SrMn3Cr4O12 (Im-3)

The starting structure is that of CaMn3V4O12 (Im-3), with V replaced by Cr, and Ca replaced by Sr.

Method
VASP relaxed the atoms and the lattice in PBE+U, with PBE PAW potentials (O, Cr_pv, Mn_pv, Sr_sv), a 520 eV cutoff, Gaussian smearing of 0.05 eV, U = 3.7 eV on Cr d, U = 3.9 eV on Mn d and 4×4×4 k-points along the computed cell's own vectors. r2SCAN was run once at that geometry, with no U, from the same starting spins. Its potential for Cr has the 3p shell in the core. The spins are collinear and spin–orbit coupling is left out, so no moment has an orbital part. An atom's moment is the part within a sphere round it, so the atoms' moments needn't add up to the cell's. In a test, such moments on V to Ni lay typically 0.2 to 0.4 μB from measured ordered moments. In a test, a search of spin orders like the one below ended with antiparallel spins for three in four known antiferromagnets, and with parallel ones for seven in eight ferromagnets.

Computing times, on virtual CPUs of a shared Intel Xeon server
Method | k-points | Work | Runs | Total CPU time
PBE+U (VASP) | 4×4×4 | 1 cell of 20 atoms, relaxed | 5 | 84 min
r2SCAN (VASP) | 4×4×4 | 1 cell of 20 atoms, fixed geometry | 1 | 16 min
A total includes any relaxation, mostly from another method's geometry, and further runs for band edges, spin states, other properties or references, whose cells and meshes can differ.

In a metal, r2SCAN tends to overstate moments. The PBE+U formation energy is against the pure elements, each relaxed by the same method but with no U on Cr or Mn. It includes the fitted corrections of Wang et al. (2021) that the Materials Project uses: −0.687 eV for each O, −1.999 eV for each Cr and −1.668 eV for each Mn. In a test on known compounds, such values lay typically 0.05 eV per atom from measured enthalpies, and over 0.18 in one case of ten. It doesn't show whether the crystal is stable against other compounds.

Structure
The crystal is cubic (Im-3). Its 20-atom cell in JSON:
{"lattice_angstrom": [[-3.7515, 3.7515, 3.7515], [3.7515, -3.7515, 3.7515], [3.7515, 3.7515, -3.7515]], "species": ["O", "O", "O", "O", "O", "O", "O", "O", "O", "O", "O", "O", "Cr", "Cr", "Cr", "Cr", "Mn", "Mn", "Mn", "Sr"], "fractional": [[0.6877, 0.821, 0.5087], [0.6877, 0.179, 0.8667], [0.3123, 0.821, 0.1333], [0.3123, 0.179, 0.4913], [0.821, 0.5087, 0.6877], [0.179, 0.8667, 0.6877], [0.821, 0.1333, 0.3123], [0.179, 0.4913, 0.3123], [0.5087, 0.6877, 0.821], [0.8667, 0.6877, 0.179], [0.1333, 0.3123, 0.821], [0.4913, 0.3123, 0.179], [0.0, 0.0, 0.5], [0.5, 0.0, 0.0], [0.0, 0.5, 0.0], [0.5, 0.5, 0.5], [0.5, 0.0, 0.5], [0.0, 0.5, 0.5], [0.5, 0.5, 0.0], [0.0, 0.0, 0.0]]}

Spin moments in μB, in the same order of atoms:
PBE+U: −0.08 −0.08 −0.08 −0.08 −0.08 −0.08 −0.08 −0.08 −0.08 −0.08 −0.08 −0.08 2.84 2.84 2.84 2.84 3.96 3.96 3.96 0.01
r2SCAN: −0.01 −0.01 −0.01 −0.01 −0.01 −0.01 −0.01 −0.01 −0.01 −0.01 −0.01 −0.01 2.72 2.72 2.72 2.72 3.84 3.84 3.84 0.01

Results
Property | Method and value
Net spin moment of the 20-atom cell | PBE+U gives 23.00 μB, r2SCAN gives 22.99 μB
Formation energy | PBE+U gives −2.304 eV/atom
Volume | PBE+U gives 10.56 Å³ per atom

In PBE+U the state given has parallel spins, and no gap or one of under 0.1 eV. Its spins started with sizes of 4 μB on Cr and 5 μB on Mn. The crystal was first relaxed from a start with parallel spins, and two other patterns of signs were then tried at that geometry. The first state is the one given. The nearest other had antiparallel spins that don't cancel, with a net moment of 4.12 μB for this cell, and lay 30 meV per atom of Cr or Mn above it. An order that wasn't tried may lie lower. The relaxation kept the symmetry of the atoms and their starting spins. Any distortions of under 0.02 Å were then averaged out.